Computed properties of Cs2KAg3C6 (C2/m)

This crystal was built from CsAuC2 (P4/mmm) by replacing Au by Ag, then replacing 33.3% of the Cs by K in an ordered pattern.

r2SCAN: meta-GGA DFT (our DFT code), gave the structure
HSE06: hybrid DFT (VASP), at the r2SCAN geometry
PBEsol: plane-wave DFT (our DFT code), relaxed for itself

Computing times, on virtual CPUs of a shared AMD EPYC server
Method | k-points | One run
r2SCAN (our DFT code) | 4×4×3 | 62 s on 1 CPU
PBEsol (our DFT code) | 4×4×3 | 34 s on 1 CPU
r2SCAN+rVV10 (VASP) | 4×4×3 | not given
mBEEF (VASP) | 4×4×3 | not given
HSE06 (VASP) | 2×2×2 | not given
DD-RSH-CAM (our DFT code) | 2×2×2 | 71 s on 1 CPU
One run is the wall time to compute the 12-atom cell from scratch, at fixed geometry with those k-points, plus any analysis of its bands, orbitals and charges, which differs between methods. One run of DD-RSH-CAM (our DFT code) leaves out the run for its permittivity.

The formation energy's elemental references include diamond-cubic C.

The crystal is monoclinic (C2/m). Its primitive cell in fractional coordinates:
a, b, c = 6.591, 7.012, 8.416 Å; α, β, γ = 83.44°, 90°, 118.03°
C 0.807 0.6141 0.2698
C 0.1168 0.2336 0.6479
C 0.4589 0.9177 0.965
C 0.5411 0.0823 0.035
C 0.8832 0.7664 0.3521
C 0.193 0.3859 0.7302
K 0 0 0
Cs 0.3321 0.6641 0.3408
Cs 0.6679 0.3359 0.6592
Ag 0.6756 0.3512 0.1489
Ag 0 0 0.5
Ag 0.3244 0.6488 0.8511

At 0 K, r2SCAN finds no imaginary vibration at the zone centre, though the machine-learned potential PET-OMAD-S finds almost no stiffness against one strain. In r2SCAN it is unstable against its elements.

Band gap (eV): r2SCAN gives 2.65, HSE06 gives 3.46, PBEsol gives 2.30
Formation energy (eV/atom): r2SCAN gives 0.272, PBEsol gives 0.433
Volume per atom (Å³): r2SCAN gives 28.37, PBEsol gives 27.60
Mean static permittivity: r2SCAN gives 6.7, PBEsol gives 7.5
Bulk modulus (GPa): PBEsol gives 27

In r2SCAN the gap is indirect; the valence edge is mainly C p and Ag d; the conduction edge is mainly C p and Ag p. The hybrid DD-RSH-CAM in our DFT code disagrees on the band gap, giving 4.85 eV.